Relaxed structures: CoNiAl2

Films of CoNiAl2 with (100) faces were cut to different thicknesses. Each has the bulk's composition, and bare surfaces. Indices refer to the conventional cell of the ordered crystal (I4/mmm). On the cubic axes of the simpler crystal in which Co and Ni aren't told apart, (100) is of the type {110}. The in-plane lattice was held at the bulk's, and all atoms relaxed.

The (100) surface of CoNiAl2 (I4/mmm), 4.1 Å film, spin-polarized, relaxed in PBE (VASP):
16
Lattice="11.6127 0 0 0 4.0514 0 0 0 15.0257" pbc="T T F"
Al 0 0 6.425
Al 2.883 0 6.421
Al 5.806 0 6.42
Al 8.729 0 6.421
Co 1.437 2.026 6.623
Ni 4.34 2.026 6.561
Ni 7.272 2.026 6.561
Co 10.175 2.026 6.623
Co 4.369 0 8.402
Co 7.244 0 8.402
Ni 1.466 0 8.464
Ni 10.147 0 8.464
Al 0 2.026 8.605
Al 2.923 2.026 8.605
Al 5.806 2.026 8.601
Al 8.69 2.026 8.605

The (100) surface of CoNiAl2 (I4/mmm), 6.1 Å film, spin-polarized, relaxed in PBE (VASP):
24
Lattice="11.6127 0 0 0 4.0514 0 0 0 17.0514" pbc="T T F"
Al 0 0 6.364
Al 2.877 0 6.398
Al 8.735 0 6.398
Al 5.806 0 6.452
Co 1.438 2.026 6.601
Ni 4.338 2.026 6.593
Ni 7.275 2.026 6.593
Co 10.175 2.026 6.601
Ni 1.453 0 8.526
Co 4.35 0 8.526
Co 7.263 0 8.526
Ni 10.16 0 8.526
Al 0 2.026 8.526
Al 2.891 2.026 8.526
Al 5.806 2.026 8.526
Al 8.721 2.026 8.526
Co 1.438 2.026 10.45
Ni 4.338 2.026 10.458
Ni 7.275 2.026 10.458
Co 10.175 2.026 10.45
Al 5.806 0 10.599
Al 0 0 10.687
Al 2.877 0 10.653
Al 8.735 0 10.653

The (100) surface of CoNiAl2 (I4/mmm), 8.1 Å film, spin-polarized, relaxed in PBE (VASP):
32
Lattice="11.6127 0 0 0 4.0514 0 0 0 19.0771" pbc="T T F"
Al 0 0 6.367
Al 2.881 0 6.396
Al 5.806 0 6.441
Al 8.732 0 6.396
Co 1.431 2.026 6.61
Ni 4.335 2.026 6.581
Ni 7.278 2.026 6.581
Co 10.182 2.026 6.61
Al 0 2.026 8.532
Al 2.902 2.026 8.512
Al 5.806 2.026 8.502
Al 8.711 2.026 8.512
Ni 1.467 0 8.558
Co 4.364 0 8.553
Co 7.249 0 8.553
Ni 10.145 0 8.558
Al 5.806 0 10.546
Co 1.443 2.026 10.524
Ni 4.339 2.026 10.519
Ni 7.274 2.026 10.519
Co 10.17 2.026 10.524
Al 0 0 10.575
Al 2.905 0 10.565
Al 8.708 0 10.565
Ni 1.472 0 12.497
Co 4.376 0 12.467
Co 7.237 0 12.467
Ni 10.141 0 12.497
Al 0 2.026 12.636
Al 2.925 2.026 12.681
Al 5.806 2.026 12.71
Al 8.687 2.026 12.681

The (100) surface of CoNiAl2 (I4/mmm), 10.1 Å film, spin-polarized, relaxed in PBE (VASP):
40
Lattice="11.6127 0 0 0 4.0514 0 0 0 21.1027" pbc="T T F"
Al 0 0 6.362
Al 2.884 0 6.402
Al 8.728 0 6.402
Al 5.806 0 6.454
Co 1.432 2.026 6.609
Ni 4.337 2.026 6.594
Ni 7.276 2.026 6.594
Co 10.181 2.026 6.609
Al 0 2.026 8.526
Al 2.898 2.026 8.517
Al 5.806 2.026 8.518
Al 8.714 2.026 8.517
Ni 1.467 0 8.553
Co 4.365 0 8.571
Co 7.247 0 8.571
Ni 10.146 0 8.553
Al 0 0 10.551
Al 2.892 0 10.551
Al 5.806 0 10.551
Al 8.721 0 10.551
Co 1.43 2.026 10.551
Ni 4.322 2.026 10.551
Ni 7.291 2.026 10.551
Co 10.182 2.026 10.551
Co 4.365 0 12.532
Co 7.247 0 12.532
Ni 1.467 0 12.55
Ni 10.146 0 12.55
Al 0 2.026 12.576
Al 2.898 2.026 12.585
Al 5.806 2.026 12.585
Al 8.714 2.026 12.585
Co 1.432 2.026 14.494
Ni 4.337 2.026 14.508
Ni 7.276 2.026 14.508
Co 10.181 2.026 14.494
Al 5.806 0 14.649
Al 0 0 14.741
Al 2.884 0 14.701
Al 8.728 0 14.701
